Relaxed structures: AgCu6

Films of AgCu6 with (100) faces were cut to different thicknesses. Each has the bulk's composition, and bare surfaces. Indices refer to the conventional cell of the ordered crystal (Immm). On the cubic axes of the simpler crystal in which Cu and Ag aren't told apart, (100) is of the type {110}. The in-plane lattice was held at the bulk's, and all atoms relaxed.

AgCu6 (Immm), relaxed in PBEsol:
{"group": "Immm", "cell": {"a": 2.628, "b": 3.483, "c": 18.563}, "sites": [["Ag", "2a", 0, 0, 0], ["Cu", "4i", 0, 0, 0.1481], ["Cu", "4i", 0, 0, 0.2837], ["Cu", "4i", 0, 0, 0.4183]]}

The (100) surface of AgCu6 (Immm), 3.9 Å film, relaxed in r2SCAN:
21
Lattice="18.7713 0 0 0 3.4737 0 0 0 15.6275" pbc="T T F"
Ag 9.386 1.737 6.374
Cu 1.584 1.737 6.598
Cu 4.108 1.737 6.598
Cu 6.662 1.737 6.601
Cu 12.109 1.737 6.601
Cu 14.664 1.737 6.598
Cu 17.187 1.737 6.598
Ag 0 0 7.814
Cu 2.826 0 7.814
Cu 5.394 0 7.814
Cu 7.964 0 7.814
Cu 10.808 0 7.814
Cu 13.378 0 7.814
Cu 15.945 0 7.814
Cu 1.584 1.737 9.029
Cu 4.108 1.737 9.03
Cu 6.662 1.737 9.027
Cu 12.109 1.737 9.027
Cu 14.664 1.737 9.03
Cu 17.187 1.737 9.029
Ag 9.386 1.737 9.254

The (100) surface of AgCu6 (Immm), 3.9 Å film, relaxed in PBEsol:
21
Lattice="18.5628 0 0 0 3.483 0 0 0 15.6275" pbc="T T F"
Ag 9.281 1.741 6.393
Cu 1.528 1.741 6.597
Cu 4.044 1.741 6.603
Cu 6.586 1.741 6.605
Cu 11.977 1.741 6.605
Cu 14.518 1.741 6.603
Cu 17.035 1.741 6.597
Ag 0 0 7.814
Cu 2.772 0 7.814
Cu 5.323 0 7.814
Cu 7.88 0 7.814
Cu 10.682 0 7.814
Cu 13.24 0 7.814
Cu 15.791 0 7.814
Cu 1.528 1.741 9.031
Cu 4.044 1.741 9.025
Cu 6.586 1.741 9.023
Cu 11.977 1.741 9.023
Cu 14.518 1.741 9.025
Cu 17.035 1.741 9.031
Ag 9.281 1.741 9.235

The (100) surface of AgCu6 (Immm), 5.3 Å film, relaxed in r2SCAN:
28
Lattice="18.7713 0 0 0 3.4737 0 0 0 16.9413" pbc="T T F"
Cu 1.7 1.737 6.448
Cu 17.071 1.737 6.448
Cu 4.185 1.737 6.598
Ag 9.386 1.737 6.597
Cu 14.586 1.737 6.598
Cu 6.702 1.737 6.744
Cu 12.07 1.737 6.744
Ag 0 0 7.388
Cu 2.817 0 7.692
Cu 15.954 0 7.692
Cu 5.379 0 7.826
Cu 13.393 0 7.826
Cu 7.956 0 7.983
Cu 10.816 0 7.983
Cu 1.43 1.737 8.958
Cu 17.341 1.737 8.958
Cu 4.007 1.737 9.115
Cu 14.764 1.737 9.115
Cu 6.569 1.737 9.249
Cu 12.203 1.737 9.249
Ag 9.386 1.737 9.554
Cu 2.684 0 10.198
Cu 16.087 0 10.198
Ag 0 0 10.344
Cu 5.2 0 10.343
Cu 13.571 0 10.343
Cu 7.686 0 10.494
Cu 11.086 0 10.494

The (100) surface of AgCu6 (Immm), 5.3 Å film, relaxed in PBEsol:
28
Lattice="18.5628 0 0 0 3.483 0 0 0 16.9413" pbc="T T F"
Cu 1.641 1.741 6.479
Cu 16.922 1.741 6.479
Cu 4.118 1.741 6.613
Ag 9.281 1.741 6.583
Cu 14.445 1.741 6.613
Cu 6.622 1.741 6.736
Cu 11.941 1.741 6.736
Ag 0 0 7.45
Cu 2.77 0 7.71
Cu 15.793 0 7.71
Cu 5.315 0 7.824
Cu 13.247 0 7.824
Cu 7.876 0 7.956
Cu 10.687 0 7.956
Cu 1.405 1.741 8.986
Cu 17.157 1.741 8.986
Cu 3.966 1.741 9.117
Cu 14.597 1.741 9.117
Cu 6.511 1.741 9.232
Cu 12.051 1.741 9.232
Ag 9.281 1.741 9.492
Cu 2.66 0 10.205
Cu 15.903 0 10.205
Cu 5.164 0 10.328
Cu 13.399 0 10.328
Ag 0 0 10.358
Cu 7.64 0 10.463
Cu 10.923 0 10.463

The (100) surface of AgCu6 (Immm), 6.6 Å film, relaxed in r2SCAN:
35
Lattice="18.7713 0 0 0 3.4737 0 0 0 18.2551" pbc="T T F"
Ag 9.386 1.737 6.321
Cu 1.627 1.737 6.624
Cu 6.638 1.737 6.632
Cu 12.134 1.737 6.632
Cu 17.145 1.737 6.624
Cu 4.113 1.737 6.658
Cu 14.659 1.737 6.658
Ag 0 0 7.664
Cu 2.81 0 7.84
Cu 5.384 0 7.831
Cu 7.934 0 7.762
Cu 10.837 0 7.762
Cu 13.387 0 7.831
Cu 15.962 0 7.84
Cu 1.483 1.737 9.128
Cu 4.088 1.737 9.128
Cu 6.675 1.737 9.128
Ag 9.386 1.737 9.128
Cu 12.097 1.737 9.128
Cu 14.684 1.737 9.128
Cu 17.289 1.737 9.128
Cu 2.81 0 10.416
Cu 5.384 0 10.424
Cu 13.387 0 10.424
Cu 15.962 0 10.416
Cu 7.934 0 10.493
Cu 10.837 0 10.493
Ag 0 0 10.592
Cu 1.627 1.737 11.631
Cu 4.113 1.737 11.597
Cu 6.638 1.737 11.623
Cu 12.134 1.737 11.623
Cu 14.659 1.737 11.597
Cu 17.145 1.737 11.631
Ag 9.386 1.737 11.934

The (100) surface of AgCu6 (Immm), 6.6 Å film, relaxed in PBEsol:
35
Lattice="18.5628 0 0 0 3.483 0 0 0 18.2551" pbc="T T F"
Ag 9.281 1.741 6.349
Cu 1.58 1.741 6.631
Cu 6.569 1.741 6.646
Cu 11.994 1.741 6.646
Cu 16.983 1.741 6.631
Cu 4.057 1.741 6.67
Cu 14.506 1.741 6.67
Ag 0 0 7.684
Cu 2.764 0 7.844
Cu 5.32 0 7.837
Cu 7.858 0 7.773
Cu 10.705 0 7.773
Cu 13.242 0 7.837
Cu 15.799 0 7.844
Cu 1.45 1.741 9.128
Cu 4.034 1.741 9.128
Cu 6.6 1.741 9.128
Ag 9.281 1.741 9.128
Cu 11.963 1.741 9.128
Cu 14.529 1.741 9.128
Cu 17.112 1.741 9.128
Cu 2.764 0 10.411
Cu 5.32 0 10.418
Cu 13.242 0 10.418
Cu 15.799 0 10.411
Cu 7.858 0 10.482
Cu 10.705 0 10.482
Ag 0 0 10.571
Cu 1.58 1.741 11.624
Cu 4.057 1.741 11.585
Cu 6.569 1.741 11.609
Cu 11.994 1.741 11.609
Cu 14.506 1.741 11.585
Cu 16.983 1.741 11.624
Ag 9.281 1.741 11.906
